Relaxed structures: LiAgC2

In LiAgC2, a fraction x of the Li atoms was replaced by Na. Every composition used one cell of 12 atoms with 3 of these sites, and the atoms and the lattice relaxed.

LiAgC2 (P-6m2), relaxed in LDA (GPAW):
{"group": "P-6m2", "cell": {"a": 3.66, "c": 5.209}, "sites": [["Ag", "1d", "1/3", "2/3", 0.5], ["C", "2h", "1/3", "2/3", 0.1189], ["Li", "1a", 0, 0, 0]]}

LiAgC2 (P-6m2), relaxed in r2SCAN+D3(BJ)-ATM+SOC (our DFT code):
{"group": "P-6m2", "cell": {"a": 3.73, "c": 5.306}, "sites": [["Ag", "1d", "1/3", "2/3", 0.5], ["C", "2h", "1/3", "2/3", 0.1167], ["Li", "1a", 0, 0, 0]]}

NaLi2Ag3C6 (R32), relaxed in PBEsol (our DFT code):
{"group": "R32", "cell": {"a": 6.835, "c": 15.723}, "sites": [["Ag", "9e", 0, 0.2866, 0.5], ["C", "18f", 0.0123, 0.3741, 0.0394], ["Li", "6c", 0, 0, 0.3236], ["Na", "3a", 0, 0, 0]]}

NaLi2Ag3C6 (R32), relaxed in r2SCAN (our DFT code):
{"group": "R32", "cell": {"a": 6.859, "c": 15.874}, "sites": [["Ag", "9e", 0, 0.2959, 0.5], ["C", "18f", 0.0091, 0.3698, 0.0389], ["Li", "6c", 0, 0, 0.3258], ["Na", "3a", 0, 0, 0]]}

NaLi2Ag3C6 (R32), relaxed in LDA (GPAW):
{"group": "R32", "cell": {"a": 6.63, "c": 15.509}, "sites": [["Ag", "9e", 0, 0.2765, 0.5], ["C", "18f", 0.0164, 0.3781, 0.0395], ["Li", "6c", 0, 0, 0.3138], ["Na", "3a", 0, 0, 0]]}

NaLi2Ag3C6 (R32), relaxed in r2SCAN+D3(BJ)-ATM+SOC (our DFT code):
{"group": "R32", "cell": {"a": 6.78, "c": 15.843}, "sites": [["Ag", "9e", 0, 0.2944, 0.5], ["C", "18f", 0.0095, 0.3706, 0.0389], ["Li", "6c", 0, 0, 0.3241], ["Na", "3a", 0, 0, 0]]}

Na2LiAg3C6 (R32), relaxed in PBEsol (our DFT code):
{"group": "R32", "cell": {"a": 7.189, "c": 15.744}, "sites": [["Ag", "9e", 0, 0.3664, 0.5], ["C", "18f", 0.0101, 0.3105, 0.9606], ["Li", "3a", 0, 0, 0], ["Na", "6c", 0, 0, 0.3446]]}

Na2LiAg3C6 (R32), relaxed in r2SCAN+D3(BJ)-ATM+SOC (our DFT code):
{"group": "R32", "cell": {"a": 7.1, "c": 15.837}, "sites": [["Ag", "9e", 0, 0.3683, 0.5], ["C", "18f", 0.0111, 0.3115, 0.9611], ["Li", "3a", 0, 0, 0], ["Na", "6c", 0, 0, 0.3478]]}

NaAgC2 (P-6m2), relaxed in HSE06 (our DFT code):
{"group": "P-6m2", "cell": {"a": 4.425, "c": 5.323}, "sites": [["Ag", "1d", "1/3", "2/3", 0.5], ["C", "2h", "1/3", "2/3", 0.1162], ["Na", "1a", 0, 0, 0]]}

NaAgC2 (P-6m2), relaxed in PBEsol (our DFT code):
{"group": "P-6m2", "cell": {"a": 4.374, "c": 5.264}, "sites": [["Ag", "1d", "1/3", "2/3", 0.5], ["C", "2h", "1/3", "2/3", 0.1185], ["Na", "1a", 0, 0, 0]]}

NaAgC2 (P-6m2), relaxed in r2SCAN (our DFT code):
{"group": "P-6m2", "cell": {"a": 4.36, "c": 5.304}, "sites": [["Ag", "1d", "1/3", "2/3", 0.5], ["C", "2h", "1/3", "2/3", 0.1169], ["Na", "1a", 0, 0, 0]]}

NaAgC2 (P-6m2), relaxed in LDA (GPAW):
{"group": "P-6m2", "cell": {"a": 4.236, "c": 5.2}, "sites": [["Ag", "1d", "1/3", "2/3", 0.5], ["C", "2h", "1/3", "2/3", 0.1193], ["Na", "1a", 0, 0, 0]]}

NaAgC2 (P-6m2), relaxed in r2SCAN+D3(BJ)-ATM+SOC (our DFT code):
{"group": "P-6m2", "cell": {"a": 4.313, "c": 5.295}, "sites": [["Ag", "1d", "1/3", "2/3", 0.5], ["C", "2h", "1/3", "2/3", 0.1171], ["Na", "1a", 0, 0, 0]]}
